Trigonal BeCdNCl from first principles

The starting structure is that of BeO (P6_3mc), with half of the Be replaced by Cd and O replaced by equal parts of N and Cl in one ordered arrangement.

Method
Structure relaxed by PBEsol in the program VASP. Also run on that structure: G0W0@PBE (VASP) and GLLB-SC (GPAW). Relaxed separately: the machine-learned potential PET-OMAD-S.

Computing times, on virtual CPUs of a shared server
Method | k-points | One run
PBEsol (VASP) | 9×9×4 | not given
GLLB-SC (GPAW) | 9×9×4 | 57 s on 2 CPUs
HSE06@PBE (GPAW) | 5×5×3 | 77 s on 2 CPUs
G0W0@PBE (VASP) | 4×4×2 | not given
PET-OMAD-S | n/a | 1.9 s on 1 CPU
One run is the wall time to compute the 4-atom cell from scratch, at fixed geometry with those k-points, plus any analysis of its bands, orbitals and charges, which differs between methods.

A machine-learned potential finds that this structure, once disturbed, distorts and gains at least 63 meV per atom. The G0W0@PBE gap is rough, as its k-mesh is coarse.

Properties
Band gap (eV): PBEsol gives 0.47, G0W0@PBE gives 1.23, GLLB-SC gives 1.61
Formation energy (eV/atom): PBEsol gives −0.323, PET-OMAD-S gives −0.336
Volume per atom (Å³): PBEsol gives 17.18, PET-OMAD-S gives 17.20
Harmonic-mean electron mass (m_e): PBEsol gives 0.197, GLLB-SC gives 0.273
Highest TO phonon at Γ (cm⁻¹): PBEsol gives 1095, PET-OMAD-S gives 1106

In PBEsol the gap is direct; the valence edge is mainly N p.

Stability
At 0 K, PBEsol finds it unstable, with imaginary vibration at the zone centre (down to 106i cm⁻¹).

Structure
{"space_group": "P3m1 (No. 156)", "abc_angstrom": [3.589, 3.589, 6.162], "angles": [90, 90, 120], "sites": [["Be", "1b", 0.3333, 0.6667, 0.0857], ["N", "1b", 0.3333, 0.6667, 0.3315], ["Cl", "1c", 0.6667, 0.3333, 0.9093], ["Cd", "1c", 0.6667, 0.3333, 0.4284]]}

Be has 3 Cl at 2.34 and 1 N at 1.51 Å; Cd has 3 N at 2.16 Å.